Relaxed structures: AgSnF6

In AgSnF6, every Sn atom was replaced by Si, Ge or Pb. Each began in the structure of AgSnF6, and the atoms and the lattice relaxed within its symmetry.

AgSnF6 (P-1), relaxed in PBEsol (VASP):
{"group": "P-1", "cell": {"a": 5.215, "b": 5.299, "c": 5.678, "alpha": 64.2, "beta": 89.46, "gamma": 61.48}, "sites": [["Ag", "1a", 0, 0, 0], ["F", "2i", 0.1278, 0.1342, 0.2557], ["F", "2i", 0.2448, 0.1527, 0.7343], ["F", "2i", 0.4282, 0.4406, 0.2788], ["Sn", "1f", 0.5, 0, 0.5]]}

AgSiF6 (P-1), relaxed in PBEsol (VASP):
{"group": "P-1", "cell": {"a": 4.843, "b": 5.035, "c": 5.227, "alpha": 116.22, "beta": 90.15, "gamma": 116.72}, "sites": [["Ag", "1a", 0, 0, 0], ["F", "2i", 0.1666, 0.6249, 0.3064], ["F", "2i", 0.2959, 0.1569, 0.7389], ["F", "2i", 0.419, 0.1503, 0.2854], ["Si", "1f", 0.5, 0, 0.5]]}

AgGeF6 (P-1), relaxed in PBEsol (VASP):
{"group": "P-1", "cell": {"a": 4.963, "b": 5.172, "c": 5.401, "alpha": 115.93, "beta": 90.25, "gamma": 117.81}, "sites": [["Ag", "1a", 0, 0, 0], ["F", "2i", 0.1508, 0.6018, 0.2962], ["F", "2i", 0.2833, 0.1525, 0.7444], ["F", "2i", 0.4108, 0.1542, 0.2787], ["Ge", "1f", 0.5, 0, 0.5]]}

AgPbF6 (P-1), relaxed in PBEsol (VASP):
{"group": "P-1", "cell": {"a": 5.431, "b": 5.461, "c": 5.822, "alpha": 63.38, "beta": 89.68, "gamma": 61.92}, "sites": [["Ag", "1a", 0, 0, 0], ["F", "2i", 0.1284, 0.1202, 0.2494], ["F", "2i", 0.2404, 0.1356, 0.7475], ["F", "2i", 0.4009, 0.4642, 0.2688], ["Pb", "1f", 0.5, 0, 0.5]]}

AgGeF6 (P-1), held on the lattice of AgSnF6, relaxed in PBEsol (VASP):
{"group": "P-1", "cell": {"a": 5.215, "b": 5.3, "c": 5.678, "alpha": 64.2, "beta": 89.47, "gamma": 61.48}, "sites": [["Ag", "1a", 0, 0, 0], ["F", "2i", 0.1856, 0.1048, 0.2524], ["F", "2i", 0.2328, 0.1268, 0.7024], ["F", "2i", 0.4138, 0.41, 0.3082], ["Ge", "1f", 0.5, 0, 0.5]]}
